Relaxed structures: Hf5IrGa2

One point defect at a time was put into Hf5IrGa2: Ir-on-Ga antisite; Ir vacancy; Xe interstitial. The perfect cell has 32 atoms. Its lattice was held, and the atoms relaxed.

A neutral Ir-on-Ga antisite in Hf5IrGa2 (Fmmm), 32-atom cell, relaxed in r2SCAN:
{"group": "Cmm2", "cell": {"a": 9.736, "b": 12.977, "c": 9.736}, "sites": [["Ga", "2a", 0, 0, 0.6234], ["Ga", "2a", 0, 0, 0.8793], ["Ga", "2b", 0, 0.5, 0.3823], ["Ga", "4d", 0.1281, 0, 0.2475], ["Ga", "4d", 0.1295, 0.5, 0.747], ["Hf", "4d", 0.2374, 0.5, 0.0046], ["Hf", "4d", 0.2482, 0, 0.4954], ["Hf", "4e", 0, 0.1491, 0.0792], ["Hf", "4e", 0, 0.152, 0.4192], ["Hf", "4e", 0, 0.3455, 0.9175], ["Hf", "4e", 0, 0.3477, 0.5814], ["Hf", "8f", 0.1633, 0.3452, 0.2524], ["Hf", "8f", 0.1688, 0.1514, 0.7491], ["Ir", "2b", 0, 0.5, 0.1219], ["Ir", "4c", 0.25, 0.25, 0.0012], ["Ir", "4c", 0.25, 0.25, 0.5006]]}

A neutral Ir-on-Ga antisite in Hf5IrGa2 (Fmmm), 32-atom cell, relaxed in PBEsol:
{"group": "Cmm2", "cell": {"a": 9.68, "b": 12.817, "c": 9.681}, "sites": [["Ga", "2a", 0, 0, 0.6227], ["Ga", "2a", 0, 0, 0.8808], ["Ga", "2b", 0, 0.5, 0.3815], ["Ga", "4d", 0.1288, 0, 0.2479], ["Ga", "4d", 0.1302, 0.5, 0.7474], ["Hf", "4d", 0.2385, 0.5, 0.0044], ["Hf", "4d", 0.2483, 0, 0.4958], ["Hf", "4e", 0, 0.1501, 0.0815], ["Hf", "4e", 0, 0.1523, 0.4183], ["Hf", "4e", 0, 0.3445, 0.9158], ["Hf", "4e", 0, 0.3476, 0.5824], ["Hf", "8f", 0.1625, 0.3449, 0.2525], ["Hf", "8f", 0.1677, 0.1519, 0.7486], ["Ir", "2b", 0, 0.5, 0.1195], ["Ir", "4c", 0.25, 0.25, 0.0011], ["Ir", "4c", 0.25, 0.25, 0.5008]]}

A neutral Ir vacancy in Hf5IrGa2 (Fmmm), 32-atom cell, relaxed in r2SCAN:
{"group": "C222", "cell": {"a": 9.736, "b": 12.977, "c": 9.736}, "sites": [["Ga", "4k", 0.25, 0.25, 0.6198], ["Ga", "4k", 0.25, 0.25, 0.8799], ["Ga", "8l", 0.1199, 0.2563, 0.249], ["Hf", "4g", 0, 0.2572, 0], ["Hf", "4h", 0, 0.2493, 0.5], ["Hf", "8l", 0.0786, 0.101, 0.7498], ["Hf", "8l", 0.0874, 0.4023, 0.7305], ["Hf", "8l", 0.2268, 0.1006, 0.0837], ["Hf", "8l", 0.2457, 0.0992, 0.4176], ["Ir", "2a", 0, 0, 0], ["Ir", "2c", 0, 0.5, 0.5], ["Ir", "2d", 0, 0, 0.5]]}

A neutral Ir vacancy in Hf5IrGa2 (Fmmm), 32-atom cell, relaxed in PBEsol:
{"group": "C222", "cell": {"a": 9.68, "b": 12.817, "c": 9.681}, "sites": [["Ga", "4k", 0.25, 0.25, 0.6194], ["Ga", "4k", 0.25, 0.25, 0.8804], ["Ga", "8l", 0.1194, 0.2568, 0.2491], ["Hf", "4g", 0, 0.2572, 0], ["Hf", "4h", 0, 0.2504, 0.5], ["Hf", "8l", 0.0789, 0.1009, 0.7496], ["Hf", "8l", 0.0888, 0.4035, 0.7319], ["Hf", "8l", 0.2275, 0.1, 0.0846], ["Hf", "8l", 0.2446, 0.0988, 0.417], ["Ir", "2a", 0, 0, 0], ["Ir", "2c", 0, 0.5, 0.5], ["Ir", "2d", 0, 0, 0.5]]}

A neutral Xe interstitial in Hf5IrGa2 (Fmmm), 32-atom cell, relaxed in r2SCAN:
33
Lattice="-3.4423 3.4423 6.4884 3.4423 -3.4423 6.4884 6.8847 6.8847 0" pbc="T T T"
Hf 3.46 3.45 0.171
Hf 2.267 1.116 1.889
Hf 4.632 5.875 2.026
Ir -0.01 0.146 3.229
Ir 3.441 3.394 3.271
Xe 7.136 3.693 3.424
Hf 1.286 2.326 4.44
Hf 2.326 -1.117 4.548
Hf 4.535 7.978 4.546
Hf 4.59 1.148 4.614
Hf 2.32 5.763 4.572
Hf 5.233 4.826 4.812
Ga -0.774 2.669 6.169
Hf 0.014 0.01 6.376
Ga 0.893 4.335 6.38
Ga 4.336 -0.87 6.476
Ga 2.572 0.893 6.476
Ga 6.017 2.575 6.542
Ga 7.786 4.344 6.499
Hf 3.45 3.46 6.66
Ga 4.297 6.075 6.796
Ga 2.633 7.739 6.796
Hf 5.021 8.463 8.107
Hf 1.116 2.267 8.378
Hf 2.034 5.476 8.407
Hf 2.308 -1.135 8.486
Hf 4.625 1.182 8.483
Hf 5.875 4.632 8.514
Ir 0.146 -0.01 9.718
Ir 3.394 3.441 9.76
Hf 2.326 1.286 10.929
Hf 4.826 5.233 11.3
Hf 0.01 0.014 12.865

A neutral Xe interstitial in Hf5IrGa2 (Fmmm), 32-atom cell, relaxed in PBEsol:
33
Lattice="-3.4225 3.4225 6.4087 3.4225 -3.4225 6.4087 6.8452 6.8452 0" pbc="T T T"
Hf 3.455 3.446 0.06
Hf 2.323 1.137 1.865
Hf 4.531 5.828 2.003
Ir 0.022 0.083 3.207
Ir 3.403 3.432 3.22
Xe 6.915 3.492 3.35
Hf 1.231 2.264 4.359
Hf 2.351 -1.072 4.493
Hf 4.541 1.119 4.507
Hf 2.348 5.77 4.514
Hf 4.531 7.954 4.509
Hf 5.295 4.948 4.771
Ga -0.797 2.625 6.155
Ga 0.862 4.284 6.198
Ga 4.328 -0.861 6.405
Hf 0.012 0.02 6.4
Ga 2.561 0.906 6.405
Ga 5.985 2.562 6.407
Hf -3.402 3.435 6.4
Ga 7.752 4.329 6.391
Hf 3.446 3.455 6.469
Ga 4.274 6.046 6.773
Ga 2.624 7.696 6.773
Hf 1.94 5.362 8.221
Hf 4.983 8.405 8.162
Hf 1.137 2.323 8.273
Hf 2.282 -1.141 8.376
Hf 4.612 1.19 8.378
Hf 5.828 4.531 8.411
Ir 0.083 0.022 9.616
Ir 3.432 3.403 9.629
Hf 2.264 1.231 10.768
Hf 4.948 5.295 11.18
